Relaxed structures: Ta2RuSi2

In Ta2RuSi2, one Si atom in 12 was replaced by Al, Ge or As. All runs used one cell of 30 atoms, in which the atoms and the lattice relaxed.

Ta2RuSi2 (C2/m), relaxed in r2SCAN:
{"group": "C2/m", "cell": {"a": 8.574, "b": 8.573, "c": 4.065, "beta": 90.01}, "sites": [["Ru", "4f", 0.25, 0.25, 0.5], ["Si", "4h", 0, 0.3619, 0.5], ["Si", "4i", 0.1381, 0, 0.4997], ["Ta", "4g", 0, 0.1604, 0], ["Ta", "4i", 0.1604, 0.5, 0.0003]]}

Ta2RuSi2 (C2/m), relaxed in PBEsol:
{"group": "C2/m", "cell": {"a": 8.552, "b": 8.551, "c": 4.047, "beta": 90.01}, "sites": [["Ru", "4f", 0.25, 0.25, 0.5], ["Si", "4h", 0, 0.3616, 0.5], ["Si", "4i", 0.1385, 0, 0.4998], ["Ta", "4g", 0, 0.1607, 0], ["Ta", "4i", 0.1606, 0.5, 0.0002]]}

Al substituting for Si in Ta2RuSi2 (C2/m), 1 in 12, relaxed in r2SCAN:
30
Lattice="6.0895 -0.0061 4.0579 -0.0061 6.0895 4.0579 -6.0761 -6.0761 4.0469" pbc="T T T"
Ru 0.004 0.006 2.031
Ta -2.038 -0.958 4.044
Ta 0.977 -2.071 4.065
Ta 4.022 -0.99 4.055
Ta 2.058 0.974 4.055
Ta -0.972 2.075 4.055
Ta 0.966 4.014 4.076
Si -2.201 -5.249 6.081
Si -5.23 -3.857 6.072
Si 0.853 -3.897 6.079
Ru -3.014 -3.091 6.08
Ru 3.056 -3.035 6.075
Si -0.849 -2.195 6.079
Al -3.905 -0.857 6.075
Si 2.211 -0.837 6.081
Ru 0.013 0.009 6.075
Si 3.895 0.847 6.08
Si -2.194 0.854 6.083
Si 0.843 2.209 6.088
Ru 3.047 3.045 6.089
Si -0.839 3.891 6.088
Si 2.191 5.239 6.088
Ta -0.972 -4.02 8.103
Ta 0.975 -2.072 8.078
Ta -2.045 -0.963 8.116
Ta -4.011 1.003 8.116
Ta 2.083 1.003 8.102
Ta -0.977 2.071 8.11
Si -0.815 -2.188 10.13
Ru -0.049 0.027 10.138

Al substituting for Si in Ta2RuSi2 (C2/m), 1 in 12, relaxed in PBEsol:
30
Lattice="6.0731 -0.0054 4.0417 -0.0054 6.0731 4.0417 -6.0605 -6.0605 4.0311" pbc="T T T"
Ru 0.004 0.005 2.023
Ta 0.976 -2.063 4.048
Ta -2.032 -0.957 4.027
Ta 4.012 -0.988 4.039
Ta 2.051 0.973 4.039
Ta -0.972 2.068 4.04
Ta 0.966 4.005 4.059
Si -5.215 -3.851 6.048
Si -2.194 -5.233 6.057
Si 0.852 -3.888 6.055
Ru -3.008 -3.082 6.056
Ru 3.047 -3.027 6.052
Si -0.849 -2.187 6.055
Al -3.894 -0.855 6.05
Si 2.203 -0.836 6.057
Ru 0.013 0.008 6.052
Si 3.887 0.847 6.056
Si -2.187 0.852 6.06
Si 0.843 2.2 6.063
Ru 3.039 3.038 6.065
Si -0.839 3.882 6.063
Si 2.184 5.223 6.064
Ta 0.975 -2.065 8.046
Ta -0.972 -4.011 8.071
Ta -2.038 -0.963 8.084
Ta -4.002 1.001 8.084
Ta 2.076 1.002 8.069
Ta -0.976 2.063 8.078
Si -0.817 -2.181 10.09
Ru -0.048 0.026 10.098

Ge substituting for Si in Ta2RuSi2 (C2/m), 1 in 12, relaxed in r2SCAN:
30
Lattice="6.0738 -0.0061 4.0708 -0.0061 6.0738 4.0708 -6.0672 -6.0672 4.0701" pbc="T T T"
Ru -0.001 0 2.034
Ta 0.974 -2.066 4.071
Ta -2.043 -0.963 4.058
Ta 4.005 -0.985 4.072
Ta 2.055 0.965 4.072
Ta -0.973 2.067 4.065
Ta 0.96 4 4.076
Si -2.207 -5.247 6.111
Si -5.231 -3.869 6.104
Si 0.843 -3.876 6.107
Ru -3.017 -3.074 6.107
Ru 3.039 -3.036 6.106
Si -0.836 -2.197 6.107
Ge -3.869 -0.829 6.103
Si 2.199 -0.841 6.108
Ru 0.004 -0.001 6.106
Si 3.877 0.837 6.099
Si -2.167 0.873 6.111
Si 0.833 2.2 6.106
Ru 3.033 3.033 6.105
Si -0.84 3.873 6.106
Si 2.184 5.224 6.103
Ta -0.974 -4.014 8.137
Ta 0.965 -2.075 8.131
Ta 2.07 0.991 8.129
Ta -2.047 -0.967 8.151
Ta -4.007 0.993 8.151
Ta -0.973 2.067 8.155
Si -0.835 -2.197 10.175
Ru -0.04 0.017 10.178

Ge substituting for Si in Ta2RuSi2 (C2/m), 1 in 12, relaxed in PBEsol:
30
Lattice="6.0585 -0.0059 4.0525 -0.0059 6.0585 4.0525 -6.0521 -6.0521 4.0516" pbc="T T T"
Ru -0.001 -0.001 2.023
Ta -2.036 -0.962 4.042
Ta -0.972 2.06 4.047
Ta 0.973 -2.059 4.053
Ta 3.996 -0.983 4.053
Ta 2.049 0.964 4.053
Ta 0.96 3.992 4.056
Si -2.2 -5.232 6.083
Si -5.216 -3.862 6.076
Si 0.843 -3.868 6.08
Ru -3.01 -3.066 6.08
Ru 3.031 -3.027 6.081
Si -0.836 -2.189 6.08
Ge -3.861 -0.829 6.075
Si 2.192 -0.841 6.082
Ru 0.005 -0.001 6.081
Si 3.869 0.837 6.072
Si -2.16 0.872 6.083
Si 0.833 2.192 6.079
Ru 3.026 3.025 6.075
Si -0.841 3.865 6.079
Si 2.176 5.209 6.075
Ta -0.973 -4.005 8.099
Ta 0.965 -2.067 8.096
Ta -2.041 -0.966 8.114
Ta -3.999 0.991 8.114
Ta 2.064 0.99 8.094
Ta -0.972 2.06 8.119
Si -0.836 -2.19 10.128
Ru -0.039 0.016 10.132

As substituting for Si in Ta2RuSi2 (C2/m), 1 in 12, relaxed in r2SCAN:
30
Lattice="6.0632 -0.0042 4.0776 -0.0042 6.0632 4.0776 -6.0654 -6.0654 4.0872" pbc="T T T"
Ru -0.005 -0.006 2.04
Si 0.828 2.187 2.041
Ta 0.975 -2.059 4.073
Ta -2.045 -0.97 4.063
Ta 3.998 -0.982 4.081
Ta 2.052 0.964 4.081
Ta -0.98 2.054 4.07
Ta 0.954 3.988 4.088
Si -2.209 -5.243 6.136
Si 0.833 -3.868 6.122
Ru -3.029 -3.052 6.126
Ru 3.025 -3.04 6.12
Si -0.834 -2.2 6.122
As -3.852 -0.818 6.121
Si 2.191 -0.843 6.119
Ru -0.006 -0.009 6.12
Si 3.861 0.828 6.109
Si -2.15 0.884 6.129
Si 0.826 2.19 6.118
Ru 3.024 3.024 6.117
Si -0.844 3.859 6.118
Si 5.217 3.857 6.119
Si 2.186 5.22 6.114
Ta 0.953 -2.081 8.15
Ta 2.06 0.985 8.141
Ta -0.983 -4.016 8.164
Ta -2.043 -0.971 8.18
Ta -4.005 0.991 8.18
Ta -0.973 2.061 8.183
Ru -0.023 0 10.204

As substituting for Si in Ta2RuSi2 (C2/m), 1 in 12, relaxed in PBEsol:
30
Lattice="6.0482 -0.004 4.058 -0.004 6.0482 4.058 -6.0504 -6.0504 4.0673" pbc="T T T"
Ru -0.005 -0.006 2.027
Si 0.827 2.18 2.031
Ta -2.036 -0.968 4.047
Ta 0.973 -2.053 4.055
Ta 3.991 -0.982 4.061
Ta 2.044 0.964 4.061
Ta -0.978 2.048 4.051
Ta 0.956 3.982 4.066
Si -2.202 -5.228 6.106
Si 0.833 -3.86 6.093
Ru -3.023 -3.045 6.095
Ru 3.017 -3.031 6.095
Si -0.834 -2.193 6.093
As -3.846 -0.82 6.09
Si 2.185 -0.842 6.091
Ru -0.005 -0.009 6.095
Si 3.855 0.829 6.08
Si -2.143 0.883 6.1
Si 0.826 2.183 6.089
Ru 3.016 3.017 6.085
Si 5.202 3.849 6.089
Si -0.843 3.852 6.089
Si 2.178 5.204 6.084
Ta -0.981 -4.007 8.123
Ta 0.954 -2.072 8.112
Ta -2.037 -0.972 8.138
Ta -3.998 0.989 8.138
Ta 2.054 0.986 8.105
Ta -0.973 2.053 8.144
Ru -0.023 -0.001 10.153
